Relaxed structures: ZnO

A uniaxial stress strained ZnO along [001]. Positive strain is tensile. The atoms and the rest of the lattice relaxed, so that the only stress is the imposed one.

ZnO (Fm-3m), relaxed in LDA+U (VASP):
{"group": "Fm-3m", "cell": {"a": 4.132}, "sites": [["O", "4b", 0, 0, 0.5], ["Zn", "4a", 0, 0, 0]]}

ZnO (Fm-3m), -1.5% uniaxial strain along [001], relaxed in HSE06 (our DFT code):
{"group": "I4/mmm", "cell": {"a": 3.04, "c": 4.21}, "sites": [["O", "2b", 0, 0, 0.5], ["Zn", "2a", 0, 0, 0]]}

ZnO (Fm-3m), -1.5% uniaxial strain along [001], relaxed in PBEsol (Quantum ESPRESSO):
{"group": "I4/mmm", "cell": {"a": 3.034, "c": 4.202}, "sites": [["O", "2b", 0, 0, 0.5], ["Zn", "2a", 0, 0, 0]]}

ZnO (Fm-3m), -1.5% uniaxial strain along [001], relaxed in LDA+U (VASP):
{"group": "I4/mmm", "cell": {"a": 2.938, "c": 4.07}, "sites": [["O", "2b", 0, 0, 0.5], ["Zn", "2a", 0, 0, 0]]}

ZnO (Fm-3m), -0.75% uniaxial strain along [001], relaxed in HSE06 (our DFT code):
{"group": "I4/mmm", "cell": {"a": 3.031, "c": 4.242}, "sites": [["O", "2b", 0, 0, 0.5], ["Zn", "2a", 0, 0, 0]]}

ZnO (Fm-3m), -0.75% uniaxial strain along [001], relaxed in PBEsol (Quantum ESPRESSO):
{"group": "I4/mmm", "cell": {"a": 3.025, "c": 4.234}, "sites": [["O", "2b", 0, 0, 0.5], ["Zn", "2a", 0, 0, 0]]}

ZnO (Fm-3m), -0.75% uniaxial strain along [001], relaxed in LDA+U (VASP):
{"group": "I4/mmm", "cell": {"a": 2.93, "c": 4.101}, "sites": [["O", "2b", 0, 0, 0.5], ["Zn", "2a", 0, 0, 0]]}

ZnO (Fm-3m), +0.75% uniaxial strain along [001], relaxed in HSE06 (our DFT code):
{"group": "I4/mmm", "cell": {"a": 3.014, "c": 4.306}, "sites": [["O", "2b", 0, 0, 0.5], ["Zn", "2a", 0, 0, 0]]}

ZnO (Fm-3m), +0.75% uniaxial strain along [001], relaxed in PBEsol (Quantum ESPRESSO):
{"group": "I4/mmm", "cell": {"a": 3.008, "c": 4.298}, "sites": [["O", "2b", 0, 0, 0.5], ["Zn", "2a", 0, 0, 0]]}

ZnO (Fm-3m), +0.75% uniaxial strain along [001], relaxed in LDA+U (VASP):
{"group": "I4/mmm", "cell": {"a": 2.914, "c": 4.162}, "sites": [["O", "2b", 0, 0, 0.5], ["Zn", "2a", 0, 0, 0]]}

ZnO (Fm-3m), +1.5% uniaxial strain along [001], relaxed in HSE06 (our DFT code):
{"group": "I4/mmm", "cell": {"a": 3.006, "c": 4.339}, "sites": [["O", "2b", 0, 0, 0.5], ["Zn", "2a", 0, 0, 0]]}

ZnO (Fm-3m), +1.5% uniaxial strain along [001], relaxed in PBEsol (Quantum ESPRESSO):
{"group": "I4/mmm", "cell": {"a": 3.0, "c": 4.33}, "sites": [["O", "2b", 0, 0, 0.5], ["Zn", "2a", 0, 0, 0]]}

ZnO (Fm-3m), +1.5% uniaxial strain along [001], relaxed in LDA+U (VASP):
{"group": "I4/mmm", "cell": {"a": 2.907, "c": 4.193}, "sites": [["O", "2b", 0, 0, 0.5], ["Zn", "2a", 0, 0, 0]]}

ZnO (Fm-3m), +1.5% uniaxial strain along [001], other dimensions held, relaxed in HSE06 (our DFT code):
{"group": "I4/mmm", "cell": {"a": 3.022, "c": 4.339}, "sites": [["O", "2b", 0, 0, 0.5], ["Zn", "2a", 0, 0, 0]]}

ZnO (Fm-3m), +1.5% uniaxial strain along [001], other dimensions held, relaxed in PBEsol (Quantum ESPRESSO):
{"group": "I4/mmm", "cell": {"a": 3.016, "c": 4.33}, "sites": [["O", "2b", 0, 0, 0.5], ["Zn", "2a", 0, 0, 0]]}

ZnO (Fm-3m), +1.5% uniaxial strain along [001], other dimensions held, relaxed in LDA+U (VASP):
{"group": "I4/mmm", "cell": {"a": 2.921, "c": 4.193}, "sites": [["O", "2b", 0, 0, 0.5], ["Zn", "2a", 0, 0, 0]]}
